Nb2Mo3 (P4/mmm)

The starting structure is a calculated one from the Alexandria database (agm005530195).

Method
The geometry is from r2SCAN (our DFT code, 500 eV cutoff) under symmetry constraints. Single-point runs followed with the hybrid HSE06 (our DFT code). Values from PBEsol (our DFT code) and the machine-learned potential PET-OMAD-S follow a separate relaxation.

Computing times, on virtual CPUs of a shared AMD EPYC server
Method | k-points | One run
r2SCAN (our DFT code) | 10×10×2 | 54 s on 1 CPU
r2SCAN (VASP) | 10×10×2 | not given
PBEsol (our DFT code) | 10×10×2 | 38 s on 1 CPU
MS1 (VASP) | 10×10×2 | not given
r2SCAN+SOC (our DFT code) | 10×10×2 | 61 s on 2 CPUs
HSE06 (our DFT code) | 10×10×2 | 68 s on 6 CPUs
PET-OMAD-S | n/a | under 1 s on 1 CPU
One run is the wall time to compute the 10-atom cell from scratch, at fixed geometry with those k-points, plus any analysis of its bands, orbitals and charges, which differs between methods.

HSE06 tends to make a metal's bands too wide and its moments too large, so a GGA is often nearer to measurement. The density of states is a broadened average over interpolated bands, and can be 20% or more from the value at the Fermi level itself.

Structure
The crystal is tetragonal (P4/mmm). Its primitive cell in fractional coordinates:
a, b, c = 3.204, 3.204, 16.061 Å; α, β, γ = 90°, 90°, 90°
Nb 0 0 0.1984
Nb 0 0 0.8016
Nb 0 0 0.3993
Nb 0 0 0.6007
Mo 0 0 0
Mo 0.5 0.5 0.5
Mo 0.5 0.5 0.0963
Mo 0.5 0.5 0.9037
Mo 0.5 0.5 0.298
Mo 0.5 0.5 0.702

Properties
Property | Method and value
Formation energy (eV/atom) | r2SCAN gives −0.116, PBEsol gives −0.110, PET-OMAD-S gives −0.095
Volume per atom (Å³) | r2SCAN gives 16.49, PBEsol gives 16.12, PET-OMAD-S gives 16.10
Bulk modulus (GPa) | PBEsol gives 242, PET-OMAD-S gives 213
Density of states at E_F (states/eV per atom) | r2SCAN gives 0.58, HSE06 gives 0.51, PBEsol gives 0.60
Shear modulus (GPa) | PBEsol gives 100, PET-OMAD-S gives 67
Debye temperature from elasticity (K) | PBEsol gives 423, PET-OMAD-S gives 348
Highest phonon at Γ (cm⁻¹) | PBEsol gives 263, PET-OMAD-S gives 247

It has no band gap in r2SCAN, and the states at the Fermi level are mainly Mo d and Nb d. It has none in HSE06 either.

Stability
At 0 K, PBEsol finds no imaginary vibration at the zone centre.